Relaxed structures: Ge3Si2

The amount of B in Ge3Si2 was varied, by putting it in place of one Si atom (next to 3 Ge and 1 Si) in cells of 20 and 10 atoms. In each cell the atoms and the lattice relaxed.

Ge3Si2 (Cm), relaxed in r2SCAN (VASP):
{"group": "Cm", "cell": {"a": 20.471, "b": 3.941, "c": 5.568, "beta": 105.76}, "sites": [["Ge", "2a", 0.0007, 0.5, 0.2572], ["Ge", "2a", 0.0008, 0, 0.999], ["Ge", "2a", 0.1029, 0, 0.8485], ["Ge", "2a", 0.2973, 0.5, 0.7952], ["Ge", "2a", 0.2993, 0, 0.0562], ["Ge", "2a", 0.3992, 0.5, 0.644], ["Si", "2a", 0.1019, 0.5, 0.5994], ["Si", "2a", 0.198, 0.5, 0.4443], ["Si", "2a", 0.1999, 0, 0.2076], ["Si", "2a", 0.4, 0, 0.3986]]}

Ge3Si2 (Cm), relaxed in PBEsol (GPAW):
{"group": "Cm", "cell": {"a": 20.504, "b": 3.949, "c": 5.577, "beta": 105.74}, "sites": [["Ge", "2a", 0.0008, 0, 0.9988], ["Ge", "2a", 0.0008, 0.5, 0.257], ["Ge", "2a", 0.103, 0, 0.8486], ["Ge", "2a", 0.2971, 0.5, 0.7951], ["Ge", "2a", 0.2992, 0, 0.0561], ["Ge", "2a", 0.3991, 0.5, 0.6442], ["Si", "2a", 0.102, 0.5, 0.5994], ["Si", "2a", 0.1979, 0.5, 0.4438], ["Si", "2a", 0.1999, 0, 0.2083], ["Si", "2a", 0.4, 0, 0.3986]]}

B substituting for Si (next to 3 Ge and 1 Si) in Ge3Si2 (Cm), 12.5% B, relaxed in r2SCAN (VASP):
20
Lattice="-1.4988 3.8847 5.2942 1.4962 3.8898 -5.2987 -8.5638 -1.9377 -5.2823" pbc="T T T"
Si -5.951 3.89 -7.408
Si -2.159 3.87 -6.284
Ge -6.304 1.95 -6.068
Ge 1.408 3.863 -5.334
Si -2.362 1.948 -4.88
Ge -4.695 1.951 -4.215
B -1.16 1.946 -3.214
Si -1.156 5.834 -3.162
Ge -5.176 0.004 -2.834
Ge -5.233 3.891 -2.837
Si -7.537 3.893 -2.149
Ge -1.5 3.703 -2.033
Si -3.681 3.909 -0.995
Ge -7.842 1.946 -0.797
Ge -0.071 3.912 -0.036
Si -4.036 1.944 0.249
Ge -6.282 1.941 1.074
Ge -0.404 1.943 1.335
Ge -0.654 5.831 1.38
Ge -2.992 4.076 3.257

B substituting for Si (next to 3 Ge and 1 Si) in Ge3Si2 (Cm), 12.5% B, relaxed in PBEsol (GPAW):
20
Lattice="-1.5004 3.8878 5.299 1.4979 3.8949 -5.3048 -8.5698 -1.939 -5.2864" pbc="T T T"
Si -5.955 3.895 -7.416
Si -2.153 3.87 -6.284
Ge -6.308 1.952 -6.068
Ge 1.402 3.863 -5.344
Si -2.35 1.95 -4.879
Ge -4.688 1.953 -4.219
B -1.162 1.949 -3.215
Si -1.161 5.84 -3.16
Ge -5.175 0.005 -2.833
Ge -5.237 3.894 -2.838
Si -7.549 3.899 -2.158
Ge -1.502 3.699 -2.044
Si -3.681 3.917 -0.993
Ge -7.85 1.951 -0.795
Ge -0.077 3.92 -0.04
Si -4.032 1.946 0.246
Ge -6.282 1.942 1.076
Ge -0.407 1.944 1.332
Ge -0.669 5.837 1.38
Ge -2.996 4.089 3.25

B substituting for Si (next to 3 Ge and 1 Si) in Ge3Si2 (Cm), 25% B, relaxed in r2SCAN (VASP):
10
Lattice="0 3.7915 0 -1.488 0 5.2582 8.4908 -1.8957 5.2397" pbc="T T T"
Ge 3.326 1.896 2.476
Si 1.022 1.896 3.11
Si 4.91 1.896 4.266
Ge 0.72 0 4.505
Ge 8.364 1.896 5.172
Si 4.681 0 5.657
Ge 2.36 0 6.306
Ge 7.833 0 6.622
B 5.854 0 7.324
Ge 5.551 1.896 8.348

B substituting for Si (next to 3 Ge and 1 Si) in Ge3Si2 (Cm), 25% B, relaxed in PBEsol (GPAW):
10
Lattice="0 3.7862 0 -1.4882 0 5.2634 8.5016 -1.8931 5.2476" pbc="T T T"
Ge 3.332 1.893 2.487
Si 1.018 1.893 3.106
Si 4.927 1.893 4.277
Ge 0.719 0 4.52
Ge 8.363 1.893 5.171
Si 4.705 0 5.671
Ge 2.378 0 6.31
Ge 7.827 0 6.631
B 5.857 0 7.343
Ge 5.56 1.893 8.34
